Relaxed structures: GeO2

Films of GeO2 with (001) faces were cut to different thicknesses. Each has the bulk's composition, and bare surfaces. The in-plane lattice was held at the bulk's, and all atoms relaxed.

The (001) surface of GeO2 (P41212), 5.4 Å film, relaxed in r2SCAN (VASP):
9
Lattice="4.9837 0 0 0 4.9837 0 0 0 17.2024" pbc="T T F"
O 1.32 0.724 6.166
Ge 0.78 4.427 7.016
O 4.124 3.841 7.155
O 1.578 3.507 8.285
Ge 3.289 3.289 8.601
O 3.507 1.578 8.917
O 3.841 4.124 10.048
Ge 4.427 0.78 10.187
O 0.724 1.32 11.037

The (001) surface of GeO2 (P41212), 9.0 Å film, relaxed in r2SCAN (VASP):
15
Lattice="4.9837 0 0 0 4.9837 0 0 0 20.795" pbc="T T F"
O 1.415 0.891 6.293
Ge 0.874 4.57 7.103
O 4.229 3.941 7.175
O 1.68 3.573 8.305
Ge 3.393 3.345 8.592
O 3.656 1.643 8.908
O 3.885 4.133 10.087
Ge 4.128 0.856 10.397
O 0.851 1.099 10.708
O 3.34 1.328 11.887
Ge 1.638 1.591 12.203
O 1.411 3.304 12.49
O 1.043 0.755 13.62
Ge 0.414 4.109 13.692
O 4.092 3.569 14.501
